Computed properties of Cu2HgSiSe4 (I-42m)

The starting structure is a calculated one from the Alexandria database (agm002187340).

Method
r2SCAN: meta-GGA DFT (our DFT code), gave the structure
HSE06: hybrid DFT (VASP), relaxed for itself
PBEsol: plane-wave DFT (our DFT code), relaxed for itself

Computing times, on virtual CPUs of a shared AMD EPYC server
Method | k-points | One run
r2SCAN (our DFT code) | 6×6×6 | 95 s on 1 CPU
r2SCAN (VASP) | 6×6×6 | not given
PBEsol (our DFT code) | 6×6×6 | 56 s on 1 CPU
SCAN (GPAW) | 6×6×6 | not given
HSE06 (VASP) | 3×3×3 | not given
r2SCAN0 (VASP) | 3×3×3 | not given
One run is the wall time to compute the 8-atom cell from scratch, at fixed geometry with those k-points, plus any analysis of its bands, orbitals and charges, which differs between methods. Semilocal runs correct the energies, forces and stresses of HSE06 (VASP) and r2SCAN0 (VASP) for a coarse k-mesh, and a single run's time leaves them out.

Spin-orbit coupling is left out of the properties listed below, though the crystal holds Hg. The HSE06 k-mesh is coarse, which can put its gap about 0.1 eV off.

Structure
The crystal is tetragonal (I-42m). Its primitive cell in extended XYZ format, in Å:
8
Lattice="-2.8771 2.8771 5.44 2.8771 -2.8771 5.44 2.8771 2.8771 -5.44" pbc="T T T"
Si 0 0 5.44
Cu 2.877 0 2.72
Cu 0 2.877 2.72
Se 1.273 -1.273 3.997
Se 1.605 1.605 1.443
Se -1.273 1.273 3.997
Se 1.273 1.273 6.883
Hg 0 0 0

Stability
At 0 K, PBEsol finds no imaginary vibration at the zone centre.

Properties
Band gap (eV): r2SCAN gives 0.23, HSE06 gives 1.03, PBEsol gives 0.00
Formation energy (eV/atom): r2SCAN gives −0.354, HSE06 gives −0.425, PBEsol gives −0.279
Volume per atom (Å³): r2SCAN gives 22.52, HSE06 gives 22.80, PBEsol gives 22.04
Bulk modulus (GPa): r2SCAN gives 67, PBEsol gives 69
Harmonic-mean electron mass (m_e): HSE06 gives 0.114
Harmonic-mean hole mass (m_e): HSE06 gives 0.35

The r2SCAN gap is so narrow that the bands may be crossed or inverted. r2SCAN0 typically makes a semiconductor's gap 0.7 eV too wide. The hybrid r2SCAN0 in the program VASP disagrees on the band gap, giving 1.90 eV. VdW-DF2 in the program VASP disagrees on the volume per atom, giving 25.75 Å³.